Trigonal WHf2SiO8 from first principles

This crystal was derived from SnGe2SiO8 (P3; itself made from SiO2 by substitution) by replacing Sn by W, then replacing Ge by Hf.

How was it computed?
rev-vdW-DF2: plane-wave DFT (VASP), gave the structure

Computing times, on virtual CPUs of a shared server
Method | k-points | One run
rev-vdW-DF2 (VASP) | 7×7×3 | 3 min on 16 CPUs
LAK (VASP) | 7×7×3 | 6.9 min on 12 CPUs
One run is the wall time to compute the 12-atom cell from scratch, at fixed geometry with those k-points, plus any analysis of its bands, orbitals and charges, which differs between methods.

An atom moved by 0.9 Å as the cell relaxed, so its bonds may not be those that it was built with. A machine-learned potential finds that this structure, once disturbed, distorts and gains at least 22 meV per atom. The density of states is a broadened average over interpolated bands, and can be 20% or more from the value at the Fermi level itself.

Where are the atoms?
The crystal is trigonal (P3m1). Its primitive cell in POSCAR format:
WHf2SiO8
1.0
5.9069 0 0
-2.9535 5.1155 0
0 0 10.2105
O Si Hf W
8 1 2 1
Direct
0.0299 0.5149 0.0134
0.4959 0.504 0.4898
0.496 0.9919 0.4898
0.4851 0.5149 0.0134
0.0081 0.5041 0.4898
0.6667 0.3333 0.7672
0.3333 0.6667 0.2235
0.4851 0.9701 0.0134
0.3333 0.6667 0.0619
0.6667 0.3333 0.9554
0.6667 0.3333 0.5748
0.3333 0.6667 0.4074

What does the calculation predict?
Property | rev-vdW-DF2
Formation energy (eV/atom) | −2.670
Volume per atom (Å³) | 25.71
Density of states within 0.4 eV of E_F (states/eV per atom) | 0.39

It has no band gap in rev-vdW-DF2.